Crystal record: Y3BiC6N12 (R3)

Y3BiC6N12 was modelled from Y2C3N6 (R-3c) by replacing 25% of the Y by Bi in an ordered pattern.

VASP relaxed the cell in HSE06, with PBE PAW potentials (C, N, Y_sv, Bi_d), a 520 eV cutoff, Gaussian smearing of 0.02 eV, 25% exact exchange screened at 0.2 1/Å, and energies, forces and stresses corrected to twice the k-points along each axis by r2SCAN's change. A copy was also relaxed with r2SCAN (VASP) and the machine-learned potential MACE-MPA-0.

Computing times, on virtual CPUs of a shared Intel Xeon server
Method | k-points | One run
HSE06 (VASP) | 2×2×2 | 7.1 min on 16 CPUs
r2SCAN (VASP) | 4×4×4 | 4 min on 8 CPUs
CAM-B3LYP (VASP) | 2×2×2 | 4.5 min on 16 CPUs
MACE-MPA-0 | n/a | under 1 s on 1 CPU
One run is the wall time to compute the 22-atom cell from scratch, at fixed geometry with those k-points, plus any analysis of its bands, orbitals and charges, which differs between methods. Semilocal runs correct the energies, forces and stresses of HSE06 (VASP) for a coarse k-mesh, and a single run's time leaves them out.

Spin-orbit coupling is left out of the properties listed below, though the crystal holds Bi. The formation energy's elemental references include diamond-cubic C. The HSE06 k-mesh is coarse, which can put its gap about 0.1 eV off.

Property | HSE06 | r2SCAN | MACE-MPA-0
Band gap (eV) | 4.38 | 3.70 | n/a
Formation energy (eV/atom) | −0.616 | −0.710 | −0.653
Volume per atom (Å³) | 16.59 | 16.60 | 16.61
Bulk modulus (GPa) | n/a | n/a | 84
Harmonic-mean hole mass (m_e) | n/a | 3.44 | n/a

In HSE06 the gap is nearly direct. CAM-B3LYP typically makes a semiconductor's gap 2.5 eV too wide. The hybrid CAM-B3LYP in the program VASP disagrees on the band gap, giving 7.15 eV.

At 0 K, MACE-MPA-0 finds no imaginary vibration at the zone centre.

Trigonal, R3 (No. 146, hexagonal axes), with a = 6.531 Å, c = 29.649 Å
C 9b (0.2953, 0.0061, 0.2500), 9b (0.3703, 0.3220, 0.0833)
N 9b (0.3279, 0.0851, 0.2117), 9b (0.3381, 0.2561, 0.1226), 9b (0.0739, 0.3319, 0.2882), 9b (0.6138, 0.0228, 0.0441)
Bi 3a (0, 0, 0.3375)
Y 3a (0, 0, 0.6625), 3a (0, 0, 0.1639), 3a (0, 0, 0.8364)